Crystal record: Y2CoAg (P4/mmm)

Y2CoAg was modelled from Ca2CoAg (P4/mmm; itself made from TmPd by substitution) by replacing Ca by Y.

Method
We optimised the atoms and lattice with plane-wave PBEsol in VASP, keeping the symmetry. We then ran r2SCAN (VASP) and LDA (GPAW) on the result. For comparison we relaxed it with the machine-learned potential PET-OMat-S.

Computing times, on virtual CPUs of a shared server
Method | k-points | One run
PBEsol (VASP) | 11×11×5 | not given
LDA (GPAW) | 11×11×5 | 1.8 min on 8 CPUs
r2SCAN (VASP) | 11×11×5 | not given
PET-OMat-S | n/a | under 1 s on 1 CPU
One run is the wall time to compute the 4-atom cell from scratch, at fixed geometry with those k-points, plus any analysis of its bands, orbitals and charges, which differs between methods.

The density of states is a broadened average over interpolated bands, and can be 20% or more from the value at the Fermi level itself. The Fermi velocity is from interpolated bands, which at times puts it 10 to 20% too low. The spins were started parallel, and another order may lie lower.

Structure
Tetragonal, P4/mmm (No. 123), with a = 3.344 Å, c = 7.291 Å
Y 2h (1/2, 1/2, 0.278)
Co 1b (0, 0, 1/2)
Ag 1a (0, 0, 0)

Properties
Formation energy (eV/atom): PBEsol gives −0.236, PET-OMat-S gives −0.257
Spin moment per atom (μB): PBEsol gives 0.11, r2SCAN gives 0.17, LDA gives 0.05
Volume per atom (Å³): PBEsol gives 20.38, PET-OMat-S gives 21.45
Bulk modulus (GPa): PET-OMat-S gives 71
Density of states at E_F (states/eV per atom): PBEsol gives 0.79, r2SCAN gives 0.59, LDA gives 0.89
Mean Fermi velocity (10⁵ m/s): PBEsol gives 4.1, r2SCAN gives 5.2, LDA gives 3.7

It has no band gap in PBEsol, and the states at the Fermi level are mainly Co d and Y d.

Stability
At 0 K, PET-OMat-S finds no imaginary vibration in a supercell of 64 atoms.